Relaxed structures: V2AlC

In V2AlC, one Al atom in 8 was replaced by Si or Sn. All runs used one cell of 32 atoms, in which the atoms and the lattice relaxed.

Si substituting for Al in V2AlC (P63/mmc), 1 in 8, relaxed in r2SCAN (VASP):
{"group": "P-6m2", "cell": {"a": 5.775, "c": 12.996}, "sites": [["Al", "1f", "2/3", "1/3", 0.5], ["Al", "3j", 0.5018, 0.0036, 0], ["Al", "3k", 0.1669, 0.3338, 0.5], ["C", "2h", "1/3", "2/3", 0.247], ["C", "6n", 0.3328, 0.1664, 0.2486], ["Si", "1a", 0, 0, 0], ["V", "2g", 0, 0, 0.3352], ["V", "2i", "2/3", "1/3", 0.1632], ["V", "6n", 0.0013, 0.5006, 0.3346], ["V", "6n", 0.165, 0.3301, 0.1603]]}

Si substituting for Al in V2AlC (P63/mmc), 1 in 8, relaxed in PBEsol (VASP):
{"group": "P-6m2", "cell": {"a": 5.76, "c": 12.912}, "sites": [["Al", "1f", "2/3", "1/3", 0.5], ["Al", "3j", 0.5019, 0.0037, 0], ["Al", "3k", 0.1669, 0.3338, 0.5], ["C", "2h", "1/3", "2/3", 0.2468], ["C", "6n", 0.3328, 0.1664, 0.2486], ["Si", "1a", 0, 0, 0], ["V", "2g", 0, 0, 0.3344], ["V", "2i", "2/3", "1/3", 0.1639], ["V", "6n", 0.0013, 0.5006, 0.3338], ["V", "6n", 0.165, 0.3299, 0.161]]}

Sn substituting for Al in V2AlC (P63/mmc), 1 in 8, relaxed in r2SCAN (VASP):
{"group": "P-6m2", "cell": {"a": 5.812, "c": 13.13}, "sites": [["Al", "1f", "2/3", "1/3", 0.5], ["Al", "3j", 0.0009, 0.5005, 0], ["Al", "3k", 0.1666, 0.3332, 0.5], ["C", "2h", "1/3", "2/3", 0.2521], ["C", "6n", 0.3336, 0.1668, 0.2515], ["Sn", "1a", 0, 0, 0], ["V", "2g", 0, 0, 0.3368], ["V", "2i", "2/3", "1/3", 0.1654], ["V", "6n", 0.1677, 0.3353, 0.1668], ["V", "6n", 0.5003, 0.0006, 0.3368]]}

Sn substituting for Al in V2AlC (P63/mmc), 1 in 8, relaxed in PBEsol (VASP):
{"group": "P-6m2", "cell": {"a": 5.796, "c": 13.045}, "sites": [["Al", "1f", "2/3", "1/3", 0.5], ["Al", "3j", 0.0004, 0.5002, 0], ["Al", "3k", 0.1666, 0.3331, 0.5], ["C", "2h", "1/3", "2/3", 0.252], ["C", "6n", 0.3335, 0.1668, 0.2513], ["Sn", "1a", 0, 0, 0], ["V", "2g", 0, 0, 0.3358], ["V", "2i", "2/3", "1/3", 0.1663], ["V", "6n", 0.1676, 0.3352, 0.1674], ["V", "6n", 0.5003, 0.0006, 0.3358]]}
